Relaxed structures: GeS

Biaxial strain was applied to a sheet of GeS in its plane. Positive strain is tensile. Only the atoms relaxed in the strained cells.

A sheet of GeS, relaxed in revPBE (VASP):
4
Lattice="3.6085 0 0 0 4.833 0 0 0 15.6854" pbc="T T F"
Ge 2.706 4.129 6.541
S 0.902 2.495 6.823
S 2.706 0.078 8.863
Ge 0.902 1.712 9.144

A sheet of GeS, -2.4% biaxial strain in its plane, relaxed in r2SCAN (VASP):
4
Lattice="3.4463 0 0 0 4.5731 0 0 0 15.6854" pbc="T T F"
Ge 2.585 3.943 6.533
S 0.862 2.325 6.833
S 2.585 0.038 8.852
Ge 0.862 1.656 9.153

A sheet of GeS, -2.4% biaxial strain in its plane, relaxed in PBE (Quantum ESPRESSO):
4
Lattice="3.5525 0 0 0 4.4134 0 0 0 15.6854" pbc="T T F"
Ge 2.664 3.853 6.553
S 0.888 2.195 6.767
S 2.664 4.402 8.918
Ge 0.888 1.647 9.132

A sheet of GeS, -2.4% biaxial strain in its plane, relaxed in revPBE (VASP):
4
Lattice="3.5221 0 0 0 4.7112 0 0 0 15.6854" pbc="T T F"
Ge 2.642 4.054 6.535
S 0.881 2.402 6.801
S 2.642 0.047 8.885
Ge 0.881 1.699 9.151

A sheet of GeS, -1.2% biaxial strain in its plane, relaxed in r2SCAN (VASP):
4
Lattice="3.4887 0 0 0 4.6294 0 0 0 15.6854" pbc="T T F"
Ge 2.617 3.979 6.537
S 0.872 2.366 6.841
S 2.617 0.052 8.844
Ge 0.872 1.664 9.149

A sheet of GeS, -1.2% biaxial strain in its plane, relaxed in PBE (Quantum ESPRESSO):
4
Lattice="3.5962 0 0 0 4.4676 0 0 0 15.6854" pbc="T T F"
Ge 2.697 3.887 6.556
S 0.899 2.236 6.775
S 2.697 0.002 8.911
Ge 0.899 1.653 9.129

A sheet of GeS, -1.2% biaxial strain in its plane, relaxed in revPBE (VASP):
4
Lattice="3.5654 0 0 0 4.7691 0 0 0 15.6854" pbc="T T F"
Ge 2.674 4.09 6.538
S 0.891 2.447 6.811
S 2.674 0.062 8.874
Ge 0.891 1.705 9.148

A sheet of GeS, +1.2% biaxial strain in its plane, relaxed in r2SCAN (VASP):
4
Lattice="3.5734 0 0 0 4.7418 0 0 0 15.6854" pbc="T T F"
Ge 2.68 4.049 6.544
S 0.893 2.45 6.86
S 2.68 0.079 8.826
Ge 0.893 1.678 9.142

A sheet of GeS, +1.2% biaxial strain in its plane, relaxed in PBE (Quantum ESPRESSO):
4
Lattice="3.6835 0 0 0 4.5762 0 0 0 15.6854" pbc="T T F"
Ge 2.763 3.953 6.564
S 0.921 2.319 6.791
S 2.763 0.031 8.894
Ge 0.921 1.665 9.122

A sheet of GeS, +1.2% biaxial strain in its plane, relaxed in revPBE (VASP):
4
Lattice="3.6521 0 0 0 4.885 0 0 0 15.6854" pbc="T T F"
Ge 2.739 4.16 6.546
S 0.913 2.535 6.833
S 2.739 0.092 8.853
Ge 0.913 1.718 9.14

A sheet of GeS, +2.4% biaxial strain in its plane, relaxed in r2SCAN (VASP):
4
Lattice="3.6158 0 0 0 4.7981 0 0 0 15.6854" pbc="T T F"
Ge 2.712 4.084 6.549
S 0.904 2.492 6.868
S 2.712 0.093 8.817
Ge 0.904 1.685 9.136

A sheet of GeS, +2.4% biaxial strain in its plane, relaxed in PBE (Quantum ESPRESSO):
4
Lattice="3.7272 0 0 0 4.6304 0 0 0 15.6854" pbc="T T F"
Ge 2.795 3.986 6.567
S 0.932 2.36 6.801
S 2.795 0.045 8.885
Ge 0.932 1.671 9.118

A sheet of GeS, +2.4% biaxial strain in its plane, relaxed in revPBE (VASP):
4
Lattice="3.6954 0 0 0 4.9429 0 0 0 15.6854" pbc="T T F"
Ge 2.772 4.195 6.549
S 0.924 2.58 6.845
S 2.772 0.108 8.84
Ge 0.924 1.723 9.136
